Computed properties of Cs4RbKAs2 (P-6m2)

Cs4RbKAs2 was modelled from Cs4RbKSb2 (P-6m2) by replacing Sb by As.

Method
The geometry is from HSE06 (VASP, 450 eV cutoff) under symmetry constraints. Single-point runs followed with TPSS (VASP). Values from r2SCAN (VASP) and the machine-learned potential PET-MAD-S 1.6 follow a separate relaxation.

Computing times, on virtual CPUs of a shared Intel Xeon server
Method | k-points | One run
HSE06 (VASP) | 4×4×2 | 6.3 min on 16 CPUs
r2SCAN (VASP) | 7×7×3 | 2.8 min on 2 CPUs
TPSS (VASP) | 7×7×3 | 17 min on 1 CPU
PET-MAD-S 1.6 | n/a | under 1 s on 1 CPU
One run is the wall time to compute the 8-atom cell from scratch, at fixed geometry with those k-points, plus any analysis of its bands, orbitals and charges, which differs between methods. Semilocal runs correct the energies, forces and stresses of HSE06 (VASP) for a coarse k-mesh, and a single run's time leaves them out.

Structure
The crystal is hexagonal (P-6m2). Its primitive cell in POSCAR format:
Cs4RbKAs2
1.0
6.0747 0 0
-3.0373 5.2608 0
0 0 11.525
K Rb As Cs
1 1 2 4
Direct
0.6667 0.3333 0.5
0.6667 0.3333 0
0 0 0
0.3333 0.6667 0.5
0 0 0.3334
0 0 0.6666
0.3333 0.6667 0.1667
0.3333 0.6667 0.8333

Stability
At 0 K, PET-MAD-S 1.6 finds no imaginary vibration in a supercell of 32 atoms.

Properties
Property | Method and value
Band gap (eV) | HSE06 gives 0.48, r2SCAN gives 0.27, TPSS gives 0.10
Formation energy (eV/atom) | HSE06 gives −0.317, r2SCAN gives −0.435, PET-MAD-S 1.6 gives −0.430
Volume per atom (Å³) | HSE06 gives 46.04, r2SCAN gives 45.58, PET-MAD-S 1.6 gives 45.31
Bulk modulus (GPa) | PET-MAD-S 1.6 gives 12

In HSE06 the valence edge is mainly As p; the conduction edge is mainly Cs s and As s. Local-orbital LDA in the program SIESTA disagrees on the volume per atom, giving 39.47 Å³.